Relaxed structures: Bi2Sb2SeTe5

One point defect at a time was put into Bi2Sb2SeTe5: Bi vacancy; F interstitial. The perfect cell has 30 atoms. Its lattice was held, and the atoms relaxed.

Bi2Sb2SeTe5 (C2/m), relaxed in rVV10:
{"group": "C2/m", "cell": {"a": 7.611, "b": 4.389, "c": 20.571, "beta": 96.99}, "sites": [["Bi", "4i", 0.1965, 0.5, 0.0918], ["Sb", "4i", 0.1992, 0, 0.5987], ["Se", "2a", 0, 0, 0], ["Te", "2d", 0, 0.5, 0.5], ["Te", "4i", 0.1061, 0, 0.3172], ["Te", "4i", 0.1075, 0.5, 0.8207]]}

A neutral Bi vacancy in Bi2Sb2SeTe5 (C2/m), 30-atom cell, relaxed in rVV10:
29
Lattice="-6.5872 -3.7983 -0.0031 -0.0041 7.6038 -0.0031 2.1826 -1.2601 -20.4162" pbc="T T T"
Se 2.148 -1.24 -20.367
Bi -4.363 -0.012 -18.663
Bi -2.171 3.785 -18.663
Bi 0.045 -0.026 -18.611
Te -4.394 -2.528 -16.815
Te -2.207 1.274 -16.761
Te -0.008 5.07 -16.815
Te -2.298 -1.219 -13.985
Te -4.475 2.583 -13.999
Te -0.093 2.6 -13.985
Sb -0.025 0.015 -12.323
Sb -4.52 0.037 -12.241
Sb -2.292 3.895 -12.241
Te -4.484 -2.473 -10.164
Te -0.1 5.12 -10.164
Te -2.326 1.343 -10.106
Sb -4.314 2.491 -8.267
Sb -2.345 -1.234 -8.061
Sb -0.104 2.648 -8.061
Te -4.496 0.04 -6.39
Te -2.282 3.874 -6.39
Te -0.269 0.155 -6.105
Te -1.957 1.13 -4.008
Te -4.249 -2.795 -3.555
Te 0.296 5.077 -3.555
Bi -6.331 -1.323 -1.935
Bi -2.02 6.145 -1.935
Se -4.381 -0.09 -0.047
Se -2.113 3.839 -0.047

A neutral F interstitial in Bi2Sb2SeTe5 (C2/m), 30-atom cell, relaxed in rVV10:
31
Lattice="-6.5872 -3.7983 -0.0031 -0.0041 7.6038 -0.0031 2.1826 -1.2601 -20.4162" pbc="T T T"
Se -4.411 -5.053 -20.345
Se -2.218 -1.255 -20.345
Se -0.016 2.543 -20.338
Bi -4.414 0.02 -18.495
Bi -0.026 0.01 -18.492
Bi -2.221 3.816 -18.499
Te -4.415 -2.519 -16.707
Te -2.212 1.283 -16.704
Te -0.023 5.075 -16.704
Te -2.211 -1.258 -14
Te -4.409 2.546 -14.003
Te -0.022 2.546 -13.944
Sb -4.37 0.036 -12.271
Sb -0.017 -0.036 -12.268
Sb -2.253 3.835 -12.269
Te -4.49 -2.476 -10.283
Te -2.118 1.319 -10.297
Te -0.007 4.975 -10.297
Sb -2.186 -1.275 -8.421
Sb -4.381 2.533 -8.424
Sb 0.017 2.524 -7.543
Te 0.009 -0.35 -6.579
Te -4.085 0.169 -6.582
Te -2.476 3.963 -6.585
F 0.006 2.53 -5.473
Te -4.391 -2.533 -3.578
Te -2.209 1.266 -3.577
Te -0.007 5.081 -3.577
Bi -2.197 -1.265 -1.803
Bi -4.396 2.537 -1.806
Bi -0.004 2.536 -1.821
